Relaxed structures: Zr4GeCdC2

In Zr4GeCdC2, every Ge atom was replaced by Si, Tl or Pb. Each began in the structure of Zr4GeCdC2, and the atoms and the lattice relaxed within its symmetry.

Zr4GeCdC2 (P-6m2), relaxed in MS-B86bl (VASP):
{"group": "P-6m2", "cell": {"a": 3.336, "c": 14.498}, "sites": [["C", "2i", "2/3", "1/3", 0.2384], ["Cd", "1d", "1/3", "2/3", 0.5], ["Ge", "1a", 0, 0, 0], ["Zr", "2g", 0, 0, 0.3239], ["Zr", "2h", "1/3", "2/3", 0.1501]]}

Zr4SiCdC2 (P-6m2), relaxed in r2SCAN (VASP):
{"group": "P-6m2", "cell": {"a": 3.333, "c": 14.401}, "sites": [["C", "2i", "2/3", "1/3", 0.2364], ["Cd", "1d", "1/3", "2/3", 0.5], ["Si", "1a", 0, 0, 0], ["Zr", "2g", 0, 0, 0.3227], ["Zr", "2h", "1/3", "2/3", 0.1464]]}

Zr4TlCdC2 (P-6m2), relaxed in PBEsol (VASP):
{"group": "P-6m2", "cell": {"a": 3.324, "c": 15.027}, "sites": [["C", "2i", "2/3", "1/3", 0.2488], ["Cd", "1d", "1/3", "2/3", 0.5], ["Tl", "1a", 0, 0, 0], ["Zr", "2g", 0, 0, 0.3316], ["Zr", "2h", "1/3", "2/3", 0.1672]]}

Zr4PbCdC2 (P-6m2), relaxed in PBEsol (VASP):
{"group": "P-6m2", "cell": {"a": 3.341, "c": 14.92}, "sites": [["C", "2i", "2/3", "1/3", 0.2498], ["Cd", "1d", "1/3", "2/3", 0.5], ["Pb", "1a", 0, 0, 0], ["Zr", "2g", 0, 0, 0.3321], ["Zr", "2h", "1/3", "2/3", 0.1673]]}

Zr4PbCdC2 (P-6m2), relaxed in MS-B86bl (VASP):
{"group": "P-6m2", "cell": {"a": 3.37, "c": 15.049}, "sites": [["C", "2i", "2/3", "1/3", 0.2493], ["Cd", "1d", "1/3", "2/3", 0.5], ["Pb", "1a", 0, 0, 0], ["Zr", "2g", 0, 0, 0.3313], ["Zr", "2h", "1/3", "2/3", 0.167]]}

Zr4PbCdC2 (P-6m2), held on the lattice of Zr4GeCdC2, relaxed in r2SCAN (VASP):
{"group": "P-6m2", "cell": {"a": 3.342, "c": 14.469}, "sites": [["C", "2i", "2/3", "1/3", 0.2502], ["Cd", "1d", "1/3", "2/3", 0.5], ["Pb", "1a", 0, 0, 0], ["Zr", "2g", 0, 0, 0.3347], ["Zr", "2h", "1/3", "2/3", 0.1659]]}

Zr4PbCdC2 (P-6m2), held on the lattice of Zr4GeCdC2, relaxed in PBEsol (VASP):
{"group": "P-6m2", "cell": {"a": 3.305, "c": 14.385}, "sites": [["C", "2i", "2/3", "1/3", 0.2509], ["Cd", "1d", "1/3", "2/3", 0.5], ["Pb", "1a", 0, 0, 0], ["Zr", "2g", 0, 0, 0.3353], ["Zr", "2h", "1/3", "2/3", 0.1662]]}
